Relaxed structures: TiNbO4

One point defect at a time was put into TiNbO4: O vacancy (site 7 of 9); O vacancy (site 8 of 9); Nb vacancy (site 2 of 3). The perfect cell has 36 atoms. Its lattice was held, and the atoms relaxed.

TiNbO4 (Cm), relaxed in r2SCAN:
{"group": "Cm", "cell": {"a": 8.939, "b": 6.704, "c": 7.316, "beta": 114.2}, "sites": [["Nb", "2a", 0.1657, 0.5, 0.6685], ["Nb", "2a", 0.1775, 0.5, 0.1701], ["Nb", "2a", 0.3432, 0, 0.3527], ["O", "2a", 0.0663, 0.5, 0.8711], ["O", "2a", 0.1043, 0, 0.809], ["O", "2a", 0.2416, 0, 0.5499], ["O", "2a", 0.2729, 0.5, 0.4736], ["O", "2a", 0.4034, 0.5, 0.2082], ["O", "2a", 0.4362, 0, 0.1405], ["O", "4b", 0.0081, 0.287, 0.4934], ["O", "4b", 0.1641, 0.1997, 0.1747], ["O", "4b", 0.339, 0.2996, 0.849], ["Ti", "2a", 0.0102, 0, 0.5172], ["Ti", "2a", 0.3316, 0, 0.8471], ["Ti", "2a", 0.4998, 0.5, 0.0001]]}

TiNbO4 (Cm), relaxed in PBEsol:
{"group": "Cm", "cell": {"a": 8.916, "b": 6.693, "c": 7.287, "beta": 114.12}, "sites": [["Nb", "2a", 0.1623, 0.5, 0.6548], ["Nb", "2a", 0.324, 0, 0.8336], ["Nb", "2a", 0.3258, 0, 0.3248], ["O", "2a", 0.0599, 0.5, 0.8574], ["O", "2a", 0.0917, 0, 0.7884], ["O", "2a", 0.2302, 0, 0.53], ["O", "2a", 0.2617, 0.5, 0.4519], ["O", "2a", 0.3965, 0.5, 0.1935], ["O", "2a", 0.4361, 0, 0.1313], ["O", "4b", 0.16, 0.2006, 0.1548], ["O", "4b", 0.3314, 0.301, 0.8266], ["O", "4b", 0.4968, 0.2051, 0.4948], ["Ti", "2a", 0.1704, 0.5, 0.1545], ["Ti", "2a", 0.491, 0.5, 0.487], ["Ti", "2a", 0.4989, 0.5, 0.9984]]}

A neutral O vacancy (site 7 of 9) in TiNbO4 (Cm), 36-atom cell, relaxed in r2SCAN:
35
Lattice="0 -6.7038 0 1.4688 3.3519 6.6739 -8.9395 0 -0.0029" pbc="T T T"
Ti -4.471 -3.248 0.046
Nb -7.939 -3.353 1.042
O -0.937 -3.362 0.983
O -5.411 -0.116 1.016
O -3.472 -4.67 1.148
O -3.357 -2.003 1.114
O -7.912 -1.347 1.106
Nb -3.356 0.044 1.076
O -7.774 -5.309 1.25
O -1.341 0.029 1.399
O -5.924 -3.209 1.492
Nb -6.992 -0.078 2.267
Nb -2.475 -3.336 2.387
O -3.562 -0.105 3.093
O -7.898 -3.265 3.172
Ti -1.527 -0.002 3.338
O -1.531 -4.757 3.372
Ti -5.955 -3.575 3.409
O -1.512 -1.944 3.378
O -5.941 1.33 3.427
O -4.038 -3.235 3.62
O 0.505 -0.068 3.638
Nb -4.884 -0.125 4.514
Nb -0.446 -3.351 4.56
O -5.982 -3.211 5.316
O -1.551 0.038 5.378
Ti 0.318 0.005 5.545
O -4.084 1.373 5.592
O 0.586 1.927 5.644
O -2.081 -3.364 5.702
Ti -4.056 -3.342 5.716
O 0.488 -1.912 5.684
O -3.95 -1.344 5.798
O -6.482 -0.093 5.802
Ti 1.398 -3.332 6.589

A neutral O vacancy (site 7 of 9) in TiNbO4 (Cm), 36-atom cell, relaxed in PBEsol:
35
Lattice="0 -6.6933 0 1.4715 3.3466 6.6529 -8.9157 0 -0.0118" pbc="T T T"
Ti -4.465 -3.257 0.042
O -0.93 -3.361 0.981
Nb -7.901 -3.332 1.009
O -5.375 -0.119 1.025
O -3.465 -4.67 1.14
O -3.344 -1.992 1.103
O -7.894 -1.344 1.087
Nb -3.332 0.026 1.056
O -7.748 -5.292 1.238
O -1.336 0.042 1.412
O -5.901 -3.191 1.486
Nb -6.971 -0.053 2.218
Nb -2.476 -3.339 2.356
O -7.89 -3.272 3.142
O -3.534 -0.099 3.074
O -1.546 -4.752 3.366
Ti -5.946 -3.584 3.393
O -1.513 -1.949 3.365
Ti -1.485 -0.01 3.367
O -5.914 1.312 3.409
O -4.035 -3.221 3.612
O 0.525 -0.076 3.63
Nb -0.453 -3.353 4.523
Nb -4.821 -0.112 4.522
O -5.98 -3.192 5.291
O -1.536 0.034 5.367
Ti 0.343 0.006 5.545
O 0.47 -1.929 5.649
O -4.091 1.397 5.572
O 0.581 1.941 5.624
O -2.083 -3.359 5.68
Ti -4.054 -3.33 5.684
O -6.47 -0.105 5.736
O -3.93 -1.357 5.804
Ti 1.401 -3.319 6.579

A neutral O vacancy (site 8 of 9) in TiNbO4 (Cm), 36-atom cell, relaxed in r2SCAN:
35
Lattice="0 -6.7038 0 1.4688 3.3519 6.6739 -8.9395 0 -0.0029" pbc="T T T"
Ti -8.876 -6.634 0.068
O -1.019 -3.246 0.897
O -5.397 -0.078 0.999
O -7.973 -5.313 1.12
O -3.529 -4.387 1.144
O -7.997 -1.299 1.128
Nb -7.84 -3.276 1.216
Nb -3.405 -0.465 1.213
O -5.98 -3.291 1.334
O -1.487 0.062 1.348
Nb -2.601 -3.039 2.159
Nb -6.926 0.046 2.395
O -7.926 -3.349 3.146
O -3.515 0.041 3.173
O -5.994 -1.433 3.331
Ti -1.528 -0.152 3.3
O -5.969 1.51 3.311
O -1.449 -4.738 3.367
Ti -5.783 -3.305 3.496
O -1.358 -2.025 3.533
O 0.49 -0.003 3.643
O -3.87 -3.303 3.708
Nb -5.072 0.041 4.449
Nb -0.532 -3.597 4.488
O -1.481 0.02 5.346
O -5.928 -3.351 5.403
O 0.504 -2.025 5.64
O -4.007 -1.374 5.622
Ti 0.409 -0.159 5.64
O -4.001 1.358 5.619
O 0.556 2.053 5.631
Ti -3.988 -3.394 5.693
O -6.532 0.013 5.824
O -1.967 -3.48 5.895
Ti -2.999 -0.093 6.542

A neutral O vacancy (site 8 of 9) in TiNbO4 (Cm), 36-atom cell, relaxed in PBEsol:
35
Lattice="0 -6.6933 0 1.4715 3.3466 6.6529 -8.9157 0 -0.0118" pbc="T T T"
Ti -8.85 -6.622 0.06
O -1.011 -3.244 0.907
O -5.367 -0.078 0.999
O -7.955 -5.296 1.107
O -3.513 -4.383 1.139
O -7.977 -1.298 1.113
Nb -7.815 -3.27 1.199
Nb -3.389 -0.467 1.197
O -5.946 -3.286 1.331
O -1.485 0.059 1.339
Nb -2.572 -3.074 2.163
Nb -6.917 0.05 2.363
O -7.893 -3.349 3.131
O -3.511 0.023 3.144
O -1.453 -4.726 3.345
O -5.993 -1.421 3.313
Ti -1.518 -0.148 3.293
O -5.956 1.498 3.295
Ti -5.76 -3.296 3.467
O -1.346 -2.017 3.53
O 0.484 0.003 3.632
O -3.849 -3.295 3.698
Nb -5.044 0.037 4.435
Nb -0.513 -3.581 4.471
O -1.483 0.027 5.328
O -5.902 -3.343 5.373
O 0.5 -2.02 5.618
O -3.999 -1.374 5.599
Ti 0.411 -0.147 5.617
O -3.992 1.358 5.586
O 0.565 2.044 5.617
Ti -3.977 -3.38 5.68
O -6.513 0.011 5.798
O -1.956 -3.483 5.875
Ti -2.996 -0.08 6.517

A neutral Nb vacancy (site 2 of 3) in TiNbO4 (Cm), 36-atom cell, relaxed in r2SCAN:
35
Lattice="0 -6.7038 0 1.4688 3.3519 6.6739 -8.9395 0 -0.0029" pbc="T T T"
Ti -8.896 0 0.156
O -1.011 -3.352 0.93
Nb -7.814 -3.352 1.039
O -5.425 0 0.959
O -7.946 -5.395 1.133
O -7.946 -1.309 1.133
O -3.464 -4.677 1.176
O -3.464 -2.026 1.176
Nb -3.5 0 1.224
O -5.959 -3.352 1.37
O -1.452 0 1.379
Nb -2.536 -3.352 2.207
Nb -6.831 0 2.5
O -7.961 -3.352 3.12
O -3.334 0 3.084
O -6.058 -1.447 3.284
O -6.058 1.447 3.284
O -1.497 -4.664 3.388
O -1.497 -2.04 3.388
Ti -1.523 0 3.435
Ti -5.959 -3.352 3.481
O -4.02 -3.352 3.636
O 0.464 0 3.649
Nb -0.452 -3.352 4.539
O -1.466 0 5.346
O -5.936 -3.352 5.359
Ti -4.018 -3.352 5.584
O 0.506 -2.037 5.615
Ti 0.474 0 5.62
O 0.506 2.037 5.615
O -3.863 -1.455 5.731
O -3.863 1.455 5.731
O -1.955 -3.352 5.858
O -6.612 0 5.887
Ti -3.148 0 6.453

A neutral Nb vacancy (site 2 of 3) in TiNbO4 (Cm), 36-atom cell, relaxed in PBEsol:
35
Lattice="0 -6.6933 0 1.4715 3.3466 6.6529 -8.9157 0 -0.0118" pbc="T T T"
Ti -8.876 0 0.136
O -1 -3.347 0.926
O -5.414 0 0.949
Nb -7.792 -3.347 1.028
O -7.925 -5.384 1.113
O -7.925 -1.309 1.113
O -3.453 -4.673 1.175
O -3.453 -2.02 1.175
Nb -3.485 0 1.218
O -5.934 -3.347 1.366
O -1.45 0 1.375
Nb -2.517 -3.347 2.201
Nb -6.82 0 2.463
O -7.948 -3.347 3.089
O -3.331 0 3.084
O -6.058 -1.449 3.262
O -6.058 1.449 3.262
O -1.495 -4.66 3.38
O -1.495 -2.033 3.38
Ti -1.526 0 3.433
Ti -5.936 -3.347 3.461
O -4.009 -3.347 3.617
O 0.455 0 3.629
Nb -0.446 -3.347 4.52
O -5.912 -3.347 5.341
O -1.451 0 5.338
Ti -4 -3.347 5.562
O 0.516 -2.03 5.593
Ti 0.491 0 5.59
O 0.516 2.03 5.593
O -3.833 -1.456 5.717
O -3.833 1.456 5.717
O -1.94 -3.347 5.841
O -6.581 0 5.848
Ti -3.123 0 6.446
